Relaxed structures: HgZn2Sn3P6

Biaxial strain was applied to HgZn2Sn3P6 in the (001) plane. Positive strain is tensile. The atoms and the rest of the lattice relaxed, so that the only stress is the imposed one.

HgZn2Sn3P6 (P-4m2), -3% biaxial strain in the (001) plane, relaxed in PBE (VASP):
{"group": "P-4m2", "cell": {"a": 3.963, "c": 17.922}, "sites": [["Hg", "1a", 0, 0, 0], ["P", "2g", 0, 0.5, 0.0898], ["P", "2g", 0, 0.5, 0.4122], ["P", "2g", 0, 0.5, 0.7349], ["Sn", "1c", 0.5, 0.5, 0.5], ["Sn", "2f", 0.5, 0.5, 0.177], ["Zn", "2e", 0, 0, 0.3386]]}

HgZn2Sn3P6 (P-4m2), -1.5% biaxial strain in the (001) plane, relaxed in PBE (VASP):
{"group": "P-4m2", "cell": {"a": 4.024, "c": 17.665}, "sites": [["Hg", "1a", 0, 0, 0], ["P", "2g", 0, 0.5, 0.0894], ["P", "2g", 0, 0.5, 0.4118], ["P", "2g", 0, 0.5, 0.7347], ["Sn", "1c", 0.5, 0.5, 0.5], ["Sn", "2f", 0.5, 0.5, 0.1769], ["Zn", "2e", 0, 0, 0.3386]]}

HgZn2Sn3P6 (P-4m2), +1.5% biaxial strain in the (001) plane, relaxed in PBE (VASP):
{"group": "P-4m2", "cell": {"a": 4.147, "c": 17.146}, "sites": [["Hg", "1a", 0, 0, 0], ["P", "2g", 0, 0.5, 0.0886], ["P", "2g", 0, 0.5, 0.4111], ["P", "2g", 0, 0.5, 0.7341], ["Sn", "1c", 0.5, 0.5, 0.5], ["Sn", "2f", 0.5, 0.5, 0.177], ["Zn", "2e", 0, 0, 0.3385]]}

HgZn2Sn3P6 (P-4m2), +3% biaxial strain in the (001) plane, relaxed in PBE (VASP):
{"group": "P-4m2", "cell": {"a": 4.208, "c": 16.872}, "sites": [["Hg", "1a", 0, 0, 0], ["P", "2g", 0, 0.5, 0.0882], ["P", "2g", 0, 0.5, 0.4107], ["P", "2g", 0, 0.5, 0.7337], ["Sn", "1c", 0.5, 0.5, 0.5], ["Sn", "2f", 0.5, 0.5, 0.177], ["Zn", "2e", 0, 0, 0.3386]]}

HgZn2Sn3P6 (P-4m2), +3% biaxial strain in the (001) plane, other dimensions held, relaxed in PBE (VASP):
{"group": "P-4m2", "cell": {"a": 4.208, "c": 17.419}, "sites": [["Hg", "1a", 0, 0, 0], ["P", "2g", 0, 0.5, 0.0888], ["P", "2g", 0, 0.5, 0.4115], ["P", "2g", 0, 0.5, 0.7346], ["Sn", "1c", 0.5, 0.5, 0.5], ["Sn", "2f", 0.5, 0.5, 0.1768], ["Zn", "2e", 0, 0, 0.3385]]}
